Relaxed structures: Cd6SnO8

One point defect at a time was put into Cd6SnO8: O vacancy (6-fold site); O vacancy (5-fold site); O interstitial. The perfect cell has 30 atoms. Its lattice was held, and the atoms relaxed.

A neutral O vacancy (6-fold site) in Cd6SnO8 (Fm-3m), 30-atom cell, relaxed in r2SCAN:
{"group": "P-4m2", "cell": {"a": 6.625, "c": 9.37}, "sites": [["Cd", "2e", 0, 0, 0.2455], ["Cd", "2f", 0.5, 0.5, 0.2495], ["Cd", "4h", 0.2458, 0.2458, 0], ["Cd", "4i", 0.2497, 0.2497, 0.5], ["O", "1b", 0.5, 0.5, 0], ["O", "1c", 0.5, 0.5, 0.5], ["O", "1d", 0, 0, 0.5], ["O", "2g", 0, 0.5, 0.0276], ["O", "2g", 0, 0.5, 0.4723], ["O", "8l", 0.2219, 0.2772, 0.2495], ["Sn", "2g", 0, 0.5, 0.2507]]}

A neutral O vacancy (6-fold site) in Cd6SnO8 (Fm-3m), 30-atom cell, relaxed in PBEsol:
{"group": "P-4m2", "cell": {"a": 6.607, "c": 9.344}, "sites": [["Cd", "2e", 0, 0, 0.2456], ["Cd", "2f", 0.5, 0.5, 0.2495], ["Cd", "4h", 0.2458, 0.2458, 0], ["Cd", "4i", 0.2497, 0.2497, 0.5], ["O", "1b", 0.5, 0.5, 0], ["O", "1c", 0.5, 0.5, 0.5], ["O", "1d", 0, 0, 0.5], ["O", "2g", 0, 0.5, 0.026], ["O", "2g", 0, 0.5, 0.4733], ["O", "8l", 0.2231, 0.2757, 0.2492], ["Sn", "2g", 0, 0.5, 0.2505]]}

A neutral O vacancy (5-fold site) in Cd6SnO8 (Fm-3m), 30-atom cell, relaxed in r2SCAN:
{"group": "Amm2", "cell": {"a": 9.37, "b": 9.37, "c": 9.37}, "sites": [["Cd", "4c", 0.2487, 0, 0.7482], ["Cd", "4c", 0.2498, 0, 0.2505], ["Cd", "4d", 0, 0.2494, 0.2495], ["Cd", "4e", 0.5, 0.2482, 0.2492], ["Cd", "8f", 0.2495, 0.2496, 0.999], ["O", "2a", 0, 0, 0.2215], ["O", "2a", 0, 0, 0.7768], ["O", "2b", 0.5, 0, 0.2851], ["O", "4c", 0.2228, 0, 0.9988], ["O", "4c", 0.2759, 0, 0.5011], ["O", "4d", 0, 0.2221, 0.9993], ["O", "4e", 0.5, 0.2249, 0.5003], ["O", "8f", 0.2507, 0.2492, 0.7491], ["Sn", "2a", 0, 0, 0.9993], ["Sn", "2b", 0.5, 0, 0.5077]]}

A neutral O vacancy (5-fold site) in Cd6SnO8 (Fm-3m), 30-atom cell, relaxed in PBEsol:
{"group": "Amm2", "cell": {"a": 9.344, "b": 9.344, "c": 9.344}, "sites": [["Cd", "4c", 0.2476, 0, 0.7484], ["Cd", "4c", 0.249, 0, 0.2503], ["Cd", "4d", 0, 0.2492, 0.2499], ["Cd", "4e", 0.5, 0.2483, 0.2486], ["Cd", "8f", 0.2492, 0.2494, 0.9992], ["O", "2a", 0, 0, 0.2233], ["O", "2a", 0, 0, 0.7757], ["O", "2b", 0.5, 0, 0.2815], ["O", "4c", 0.2242, 0, 0.9989], ["O", "4c", 0.2761, 0, 0.5024], ["O", "4d", 0, 0.2234, 0.9998], ["O", "4e", 0.5, 0.2247, 0.5011], ["O", "8f", 0.2516, 0.2489, 0.7495], ["Sn", "2a", 0, 0, 0.9995], ["Sn", "2b", 0.5, 0, 0.5031]]}

A neutral O interstitial in Cd6SnO8 (Fm-3m), 30-atom cell, spin-polarized, relaxed in r2SCAN:
31
Lattice="4.6849 0 4.6849 4.6849 0 -4.6849 0 9.3698 0" pbc="T T T"
O 4.672 2.036 -4.659
O 4.704 7.269 -4.529
Sn 4.7 9.344 -4.543
O 4.691 0.016 -2.48
O 2.344 2.329 -2.269
Cd 4.662 2.411 -2.315
Cd 2.372 4.674 -2.271
Cd 6.991 4.697 -2.277
Cd 6.925 0.014 -2.203
O 6.937 2.415 -2.249
O 2.398 6.989 -2.223
Cd 4.71 7.002 -2.233
O 7.047 7.024 -2.213
Cd 2.491 9.364 -2.184
O 4.679 4.716 -2.026
O 4.665 2.646 0.012
Cd 2.381 2.315 0.105
Cd 6.955 2.307 0.082
O 2.599 4.696 0.077
Sn 4.684 4.693 0.059
O 6.768 4.68 0.087
O 4.705 6.759 0.115
Cd 7.021 7.023 0.135
Cd 2.402 7.059 0.128
O 2.055 9.367 0.099
O 7.336 9.353 0.05
O 4.284 0.42 1.721
O 4.687 4.66 2.157
Cd 4.662 2.462 2.465
Cd 4.705 6.839 2.534
O 5 9.025 2.739

A neutral O interstitial in Cd6SnO8 (Fm-3m), 30-atom cell, spin-polarized, relaxed in PBEsol:
31
Lattice="4.6721 0 4.6721 4.6721 0 -4.6721 0 9.3443 0" pbc="T T T"
O 4.658 2.041 -4.655
O 4.694 7.238 -4.519
Sn 4.688 9.318 -4.536
O 4.682 0.016 -2.467
O 2.335 2.321 -2.267
Cd 4.646 2.409 -2.313
Cd 2.366 4.661 -2.267
Cd 6.971 4.687 -2.271
Cd 6.89 0.017 -2.185
O 6.913 2.413 -2.248
O 2.395 6.969 -2.213
Cd 4.699 6.979 -2.228
O 7.03 7.008 -2.203
Cd 2.503 9.34 -2.166
O 4.665 4.702 -2.034
O 4.65 2.622 0.012
O 2.065 0.001 0.096
Cd 2.364 2.321 0.1
Cd 6.94 2.305 0.08
O 2.581 4.685 0.076
Sn 4.671 4.679 0.057
O 6.761 4.666 0.086
O 4.694 6.753 0.119
Cd 2.4 7.04 0.132
Cd 7 7.005 0.141
O 7.305 9.328 0.052
O 4.254 0.414 1.737
O 4.675 4.644 2.163
Cd 4.644 2.458 2.45
Cd 4.693 6.808 2.538
O 5.004 8.989 2.701
